Crystal record: Al2PbSnO6 (Pmm2)

Al2PbSnO6 was derived from Sc2PbSnO6 (Pmm2; itself made from BiFeO3 by substitution) by replacing Sc by Al.

Structure relaxed by PBEsol in the program VASP. Relaxed separately: the machine-learned potential SevenNet-l3i5.

Computing times, on virtual CPUs of a shared server
Method | k-points | One run
PBEsol (VASP) | 9×4×5 | 2.5 min on 2 CPUs
SevenNet-l3i5 | n/a | under 1 s on 1 CPU
One run is the wall time to compute the 10-atom cell from scratch, at fixed geometry with those k-points, plus any analysis of its bands, orbitals and charges, which differs between methods.

An atom moved by 1.3 Å as the cell relaxed, so its bonds may not be those that it was built with. The cell's proportions changed by 41% as it relaxed. A machine-learned potential finds that this structure, once disturbed, distorts and gains at least 440 meV per atom. The density of states is a broadened average over interpolated bands, and can be 20% or more from the value at the Fermi level itself. The orbitals' densities at the program's own Fermi level add up to more than the PBEsol density of states. Two such values in three are over 10% too low, and some by half.

data_Al2PbSnO6
_symmetry_space_group_name_H-M 'Pmm2'
_symmetry_Int_Tables_number 25
_cell_length_a 2.958
_cell_length_b 8.899
_cell_length_c 6.726
_cell_angle_alpha 90
_cell_angle_beta 90
_cell_angle_gamma 90
loop_
_atom_site_label
_atom_site_fract_x
_atom_site_fract_y
_atom_site_fract_z
O1 0 0 0.4423
O2 0 0.2455 0.7462
O3 0.5 0 0.9181
O4 0 0.5 0.9155
O5 0.5 0.5 0.5832
Al1 0.5 0.3558 0.773
Sn1 0 0 0.7302
Pb1 0 0.5 0.2883

At 0 K, SevenNet-l3i5 finds it unstable, with imaginary vibration at the zone centre (down to 291i cm⁻¹).

Property | Method and value
Formation energy (eV/atom) | PBEsol gives −1.624, SevenNet-l3i5 gives −1.593
Volume per atom (Å³) | PBEsol gives 17.70, SevenNet-l3i5 gives 18.13
Density of states at E_F (states/eV per atom) | PBEsol gives 0.30

It has no band gap in PBEsol, and the states at the Fermi level are mainly O p.